Tetragonal BeCdSnO4 from first principles

This crystal was built from BeCdGeO4 (I-4) by replacing Ge by Sn.

The geometry is from HSE06 (VASP, 520 eV cutoff) under symmetry constraints. Single-point runs followed with G0W0@r2SCAN (VASP). Values from r2SCAN (VASP) and the machine-learned potential SevenNet-0+D3(BJ) follow a separate relaxation.

Computing times, on virtual CPUs of a shared Intel Xeon server
Method | k-points | One run
HSE06 (VASP) | 3×3×3 | 12 min on 1 CPU
r2SCAN (VASP) | 7×7×7 | 4.3 min on 1 CPU
r2SCAN+D3(BJ) (VASP) | 7×7×7 | 2.7 min on 2 CPUs
TM (VASP) | 7×7×7 | 2.7 min on 1 CPU
DD-RSH-CAM (VASP) | 4×4×4 | 5.8 min on 12 CPUs
G0W0@r2SCAN (VASP) | 4×4×4 | 30 min on 16 CPUs
evGW0@r2SCAN (VASP) | 4×4×4 | 48 min on 16 CPUs
SevenNet-0+D3(BJ) | n/a | under 1 s on 1 CPU
One run is the wall time to compute the 7-atom cell from scratch, at fixed geometry with those k-points, plus any analysis of its bands, orbitals and charges, which differs between methods. One run of DD-RSH-CAM (VASP) leaves out the run for its permittivity. Semilocal runs correct the energies, forces and stresses of HSE06 (VASP) for a coarse k-mesh, and a single run's time leaves them out.

The G0W0@r2SCAN gap is rough, as its basis and k-mesh aren't fully converged. The HSE06 k-mesh is coarse, which can put its gap about 0.05 eV off.

The crystal is tetragonal (I-4). Its primitive cell in extended XYZ format, in Å:
7
Lattice="-2.5093 2.5093 3.7514 2.5093 -2.5093 3.7514 2.5093 2.5093 -3.7514" pbc="T T T"
Be 2.509 0 1.876
O 1.431 -0.862 2.74
O 1.647 1.079 1.011
O 1.079 3.371 -1.011
O 0.862 1.431 4.763
Sn 0 0 3.751
Cd 0 0 0

Be has 4 O at 1.63 Å; Cd has 4 O at 2.21 Å; Sn has 4 O at 1.95 Å.

At 0 K, PBEsol in the program VASP finds no imaginary vibration at the zone centre.

Property | HSE06 | G0W0@r2SCAN | r2SCAN | SevenNet-0+D3(BJ)
Band gap (eV) | 3.26 | 3.56 | 2.13 | n/a
Formation energy (eV/atom) | −1.758 | n/a | −1.881 | −1.765
Volume per atom (Å³) | 13.50 | n/a | 13.44 | 13.59
Bulk modulus (GPa) | 95 | n/a | 94 | 79
Harmonic-mean electron mass (m_e) | 0.309 | n/a | 0.281 | n/a
Shear modulus (GPa) | 40 | n/a | 36 | 31
Debye temperature from elasticity (K) | 383 | n/a | 364 | 340

In HSE06 the conduction edge is mainly O s, Cd s and Sn s. The self-consistent evGW0@r2SCAN in the program VASP gives a band gap of 3.75 eV. The hybrid DD-RSH-CAM in the program VASP disagrees on the band gap, giving 4.57 eV.